Relaxed structures: TiAl3

In TiAl3, a fraction x of the Ti atoms was replaced by Nb. Every composition used one cell of 12 atoms with 3 of these sites, and the atoms and the lattice relaxed.

TiAl3 (Fmmm), relaxed in BEEF-vdW (VASP):
{"group": "Fmmm", "cell": {"a": 5.427, "b": 5.429, "c": 8.602}, "sites": [["Al", "4b", 0, 0, 0.5], ["Al", "8f", 0.25, 0.25, 0.25], ["Ti", "4a", 0, 0, 0]]}

TiAl3 (Fmmm), relaxed in HSEsol (our DFT code):
{"group": "Fmmm", "cell": {"a": 5.363, "b": 5.368, "c": 8.559}, "sites": [["Al", "4b", 0, 0, 0.5], ["Al", "8f", 0.25, 0.25, 0.25], ["Ti", "4a", 0, 0, 0]]}

TiAl3 (started in Fmmm), relaxed in rev-vdW-DF2 (CP2K):
{"group": "I4/mmm", "cell": {"a": 3.84, "c": 8.625}, "sites": [["Al", "2b", 0, 0, 0.5], ["Al", "4d", 0, 0.5, 0.25], ["Ti", "2a", 0, 0, 0]]}

Ti2NbAl9 (Fmmm), relaxed in BEEF-vdW (VASP):
{"group": "Fmmm", "cell": {"a": 5.432, "b": 8.618, "c": 16.293}, "sites": [["Al", "4b", 0, 0, 0.5], ["Al", "8f", 0.25, 0.25, 0.25], ["Al", "8i", 0, 0, 0.1679], ["Al", "16j", 0.25, 0.25, 0.0837], ["Nb", "4a", 0, 0, 0], ["Ti", "8i", 0, 0, 0.3333]]}

Ti2NbAl9 (Fmmm), relaxed in HSE06 (our DFT code):
{"group": "Fmmm", "cell": {"a": 5.401, "b": 8.603, "c": 16.209}, "sites": [["Al", "4b", 0, 0, 0.5], ["Al", "8f", 0.25, 0.25, 0.25], ["Al", "8i", 0, 0, 0.1677], ["Al", "16j", 0.25, 0.25, 0.0835], ["Nb", "4a", 0, 0, 0], ["Ti", "8i", 0, 0, 0.3331]]}

Ti2NbAl9 (Fmmm), relaxed in HSEsol (our DFT code):
{"group": "Fmmm", "cell": {"a": 5.372, "b": 8.556, "c": 16.121}, "sites": [["Al", "4b", 0, 0, 0.5], ["Al", "8f", 0.25, 0.25, 0.25], ["Al", "8i", 0, 0, 0.1677], ["Al", "16j", 0.25, 0.25, 0.0836], ["Nb", "4a", 0, 0, 0], ["Ti", "8i", 0, 0, 0.3331]]}

Ti2NbAl9 (Fmmm), relaxed in rev-vdW-DF2 (CP2K):
{"group": "Fmmm", "cell": {"a": 5.434, "b": 8.645, "c": 16.298}, "sites": [["Al", "4b", 0, 0, 0.5], ["Al", "8f", 0.25, 0.25, 0.25], ["Al", "8i", 0, 0, 0.168], ["Al", "16j", 0.25, 0.25, 0.0837], ["Nb", "4a", 0, 0, 0], ["Ti", "8i", 0, 0, 0.3333]]}
